Relaxed structures: Ge3Si13

One point defect at a time was put into Ge3Si13: Ge vacancy (site 1 of 3); Ge vacancy (site 3 of 3); H interstitial. The perfect cell has 32 atoms. Its lattice was held, and the atoms relaxed.

A neutral Ge vacancy (site 1 of 3) in Ge3Si13 (Cm), 32-atom cell, relaxed in PBE (GPAW):
31
Lattice="1.9545 -6.4752 0 7.8181 0 0 -1.9545 -4.1174 13.3234" pbc="T T T"
Ge 7.791 -2.373 0.357
Ge 3.923 -2.353 0.465
Si 7.815 -4.772 0.828
Si 3.919 -4.766 0.855
Si 1.955 -5.327 2.085
Si 5.88 -5.31 2.118
Si 0.006 -1.194 2.531
Si 3.97 -1.162 2.639
Si 1.96 -1.776 3.786
Si 5.95 -1.753 3.914
Si 1.966 -4.131 4.154
Si 5.89 -4.149 4.206
Si 3.901 -4.779 5.395
Si 7.866 -4.727 5.436
Si 3.811 -7.116 5.886
Si 8.074 -7.061 6.097
Ge 5.885 -7.599 7.066
Ge 0 -3.285 7.423
Ge 3.906 -3.567 7.506
Si 1.892 -4.12 8.712
Si 5.902 -4.084 8.76
Si 1.818 -6.532 8.887
Si 5.835 -6.438 9.191
Si 3.79 -7.062 10.254
Si -0.007 -7.064 10.358
Si 3.884 -9.407 10.791
Si 7.804 -9.399 10.83
Si 5.835 -10.005 12.038
Si 1.95 -9.992 12.063
Si 0.025 -5.865 12.443
Si 3.85 -5.89 12.372

A neutral Ge vacancy (site 3 of 3) in Ge3Si13 (Cm), 32-atom cell, relaxed in PBE (GPAW):
31
Lattice="1.9545 -6.4752 0 7.8181 0 0 -1.9545 -4.1174 13.3234" pbc="T T T"
Ge 3.911 -2.345 0.424
Ge 7.813 -2.348 0.405
Si 7.809 -4.757 0.812
Si 3.922 -4.744 0.877
Si 1.933 -5.312 2.096
Si 5.899 -5.298 2.133
Si 0 -1.174 2.542
Si 3.927 -1.166 2.56
Si 1.962 -1.772 3.76
Si 5.878 -1.77 3.788
Si 1.942 -4.114 4.195
Si 5.929 -4.129 4.257
Si 3.908 -4.742 5.378
Si 7.889 -4.68 5.575
Si 3.867 -7.093 5.824
Si 7.889 -7.071 5.869
Ge 5.869 -7.6 7.065
Ge 1.969 -7.91 7.165
Ge 3.895 -3.564 7.502
Si 1.763 -4.079 8.569
Si 5.962 -4.055 8.686
Si 1.92 -6.44 9.132
Si 5.878 -6.393 9.17
Si -0.002 -7.043 10.399
Si 3.893 -7.021 10.364
Si 3.862 -9.404 10.727
Si 7.823 -9.393 10.795
Si 5.832 -9.995 11.997
Si 1.954 -9.972 12.065
Si 3.9 -5.859 12.431
Si 0.002 -5.847 12.45

A neutral H interstitial in Ge3Si13 (Cm), 32-atom cell, relaxed in PBE (GPAW):
33
Lattice="1.9545 -6.4752 0 7.8181 0 0 -1.9545 -4.1174 13.3234" pbc="T T T"
Ge 3.909 -2.401 0.431
Ge 7.816 -2.398 0.42
Si 7.818 -4.79 0.839
Si 3.911 -4.793 0.851
Si 1.95 -5.344 2.071
Si 5.868 -5.332 2.083
Si -0.015 -1.19 2.523
Si 3.912 -1.182 2.526
Si 1.95 -1.792 3.704
Si 5.855 -1.794 3.738
Si 1.949 -4.109 4.098
Si 5.871 -4.135 4.135
Si 3.89 -4.769 5.275
Si 7.838 -4.712 5.332
Si 3.835 -7.056 5.715
Si 7.863 -7.02 5.74
Ge 5.84 -7.192 7.008
Ge 1.943 -7.641 7.093
H 3.908 -2.383 7.293
Ge 0.011 -3.609 7.492
Ge 3.933 -4.047 7.574
Si 1.912 -4.227 8.851
Si 5.936 -4.192 8.877
Si 1.935 -6.538 9.244
Si 5.882 -6.481 9.302
Si 3.902 -7.119 10.434
Si 0.006 -7.143 10.469
Si 3.918 -9.454 10.863
Si 7.823 -9.454 10.898
Si 1.969 -10.051 12.095
Si 5.861 -10.059 12.091
Si 0.004 -5.906 12.479
Si 3.904 -5.919 12.468
